Relaxed structures: Ga2AlN3

In Ga2AlN3, one N atom in 24 (site 1 of 6) was replaced by C or O. All runs used one cell of 48 atoms, in which the atoms and the lattice relaxed.

C substituting for N (site 1 of 6) in Ga2AlN3 (P3m1), 1 in 24, relaxed in PBEsol (VASP):
{"group": "P3m1", "cell": {"a": 6.315, "c": 15.459}, "sites": [["Al", "1a", 0, 0, 0.1606], ["Al", "1a", 0, 0, 0.8337], ["Al", "3d", 0.0003, 0.5001, 0.8334], ["Al", "3d", 0.5005, 0.001, 0.1639], ["C", "1a", 0, 0, 0.287], ["Ga", "1a", 0, 0, 0.4999], ["Ga", "1b", "1/3", "2/3", 0.3309], ["Ga", "1b", "1/3", "2/3", 0.6698], ["Ga", "1b", "1/3", "2/3", 0.9996], ["Ga", "3d", 0.0007, 0.5004, 0.5013], ["Ga", "3d", 0.3329, 0.1665, 0.6693], ["Ga", "3d", 0.3332, 0.1666, 0.333], ["Ga", "3d", 0.3346, 0.1673, 0.9986], ["N", "1a", 0, 0, 0.6267], ["N", "1a", 0, 0, 0.9564], ["N", "1b", "1/3", "2/3", 0.1271], ["N", "1b", "1/3", "2/3", 0.4579], ["N", "1b", "1/3", "2/3", 0.7961], ["N", "3d", 0.0005, 0.5002, 0.6275], ["N", "3d", 0.0009, 0.5004, 0.9559], ["N", "3d", 0.3332, 0.1666, 0.796], ["N", "3d", 0.3358, 0.1679, 0.4595], ["N", "3d", 0.3359, 0.168, 0.1248], ["N", "3d", 0.5004, 0.0007, 0.2881]]}

O substituting for N (site 1 of 6) in Ga2AlN3 (P3m1), 1 in 24, relaxed in PBEsol (VASP):
{"group": "P3m1", "cell": {"a": 6.33, "c": 15.427}, "sites": [["Al", "1a", 0, 0, 0.1599], ["Al", "1a", 0, 0, 0.8339], ["Al", "3d", 0.0001, 0.5, 0.8336], ["Al", "3d", 0.0006, 0.5003, 0.1638], ["Ga", "1a", 0, 0, 0.5002], ["Ga", "1b", "1/3", "2/3", 0.3319], ["Ga", "1b", "1/3", "2/3", 0.6698], ["Ga", "1b", "1/3", "2/3", 0.9992], ["Ga", "3d", 0.0005, 0.5003, 0.5011], ["Ga", "3d", 0.3332, 0.1666, 0.6694], ["Ga", "3d", 0.3342, 0.1671, 0.9989], ["Ga", "3d", 0.3416, 0.1708, 0.332], ["N", "1a", 0, 0, 0.6268], ["N", "1a", 0, 0, 0.9574], ["N", "1b", "1/3", "2/3", 0.1269], ["N", "1b", "1/3", "2/3", 0.4583], ["N", "1b", "1/3", "2/3", 0.797], ["N", "3d", 0.0002, 0.5001, 0.6277], ["N", "3d", 0.0003, 0.5001, 0.957], ["N", "3d", 0.001, 0.5005, 0.2873], ["N", "3d", 0.3331, 0.1666, 0.7969], ["N", "3d", 0.3333, 0.1667, 0.4577], ["N", "3d", 0.3337, 0.1668, 0.1269], ["O", "1a", 0, 0, 0.2818]]}
